Computed properties of CuSbSe2 (R-3m)

The starting structure is that of SnSe (Fm-3m), with Sn replaced by equal parts of Cu and Sb in one ordered arrangement.

How was it computed?
We optimised the atoms and lattice with plane-wave PBEsol in VASP, keeping the symmetry. For comparison we relaxed it with r2SCAN+SOC (our DFT code) and the machine-learned potential SevenNet-0.

Computing times, on virtual CPUs of a shared Intel Xeon (Granite Rapids) server
Method | k-points | One run
PBEsol (VASP) | 10×10×10 | not given
r2SCAN+SOC (our DFT code) | 10×10×10 | 1.9 min on 4 CPUs
HSE03 (our DFT code) | 6×6×6 | 1.8 min on 2 CPUs
SevenNet-0 | n/a | under 1 s on 1 CPU
One run is the wall time to compute the 4-atom cell from scratch, at fixed geometry with those k-points, plus any analysis of its bands, orbitals and charges, which differs between methods.

A machine-learned potential finds that this structure, once disturbed, distorts and gains at least 55 meV per atom. The density of states is a broadened average over interpolated bands, and can be 20% or more from the value at the Fermi level itself. The Fermi velocity is from interpolated bands, which at times puts it 10 to 20% too low.

Where are the atoms?
Trigonal, R-3m (No. 166, hexagonal axes), with a = 3.917 Å, c = 18.565 Å
Cu 3a (0, 0, 0)
Se 6c (0, 0, 0.2624)
Sb 3b (0, 0, 1/2)

What does the calculation predict?
Property | Method and value
Formation energy (eV/atom) | PBEsol gives −0.135, r2SCAN+SOC gives −0.112, SevenNet-0 gives −0.126
Volume per atom (Å³) | PBEsol gives 20.56, r2SCAN+SOC gives 21.39, SevenNet-0 gives 21.76
Density of states at E_F (states/eV per atom) | PBEsol gives 0.24, r2SCAN+SOC gives 0.18
Highest phonon at Γ (cm⁻¹) | PBEsol gives 168, SevenNet-0 gives 154
Mean Fermi velocity (10⁵ m/s) | PBEsol gives 6.4, r2SCAN+SOC gives 5.4

It has no band gap in PBEsol.

What is known of its stability?
At 0 K, PBEsol finds no imaginary vibration at the zone centre, though SevenNet-0 finds it unstable against strain.